Relaxed structures: TaO2F

Hydrostatic pressure was applied to TaO2F. The atoms and the lattice relaxed at each pressure.

TaO2F (P42/mmc), at 1.5 GPa, relaxed in PBE (VASP):
{"group": "P4_2/mmc", "cell": {"a": 3.968, "c": 7.751}, "sites": [["F", "2c", 0, 0.5, 0], ["O", "2d", 0, 0.5, 0.5], ["O", "2e", 0, 0, 0.25], ["Ta", "2a", 0, 0, 0]]}

TaO2F (P42/mmc), at 3 GPa, relaxed in PBE (VASP):
{"group": "P4_2/mmc", "cell": {"a": 3.956, "c": 7.734}, "sites": [["F", "2c", 0, 0.5, 0], ["O", "2d", 0, 0.5, 0.5], ["O", "2e", 0, 0, 0.25], ["Ta", "2a", 0, 0, 0]]}

TaO2F (P42/mmc), at 4.5 GPa, relaxed in PBE (VASP):
{"group": "P4_2/mmc", "cell": {"a": 3.946, "c": 7.718}, "sites": [["F", "2c", 0, 0.5, 0], ["O", "2d", 0, 0.5, 0.5], ["O", "2e", 0, 0, 0.25], ["Ta", "2a", 0, 0, 0]]}

TaO2F (P42/mmc), at 6 GPa, relaxed in PBE (VASP):
{"group": "P4_2/mmc", "cell": {"a": 3.935, "c": 7.702}, "sites": [["F", "2c", 0, 0.5, 0], ["O", "2d", 0, 0.5, 0.5], ["O", "2e", 0, 0, 0.25], ["Ta", "2a", 0, 0, 0]]}
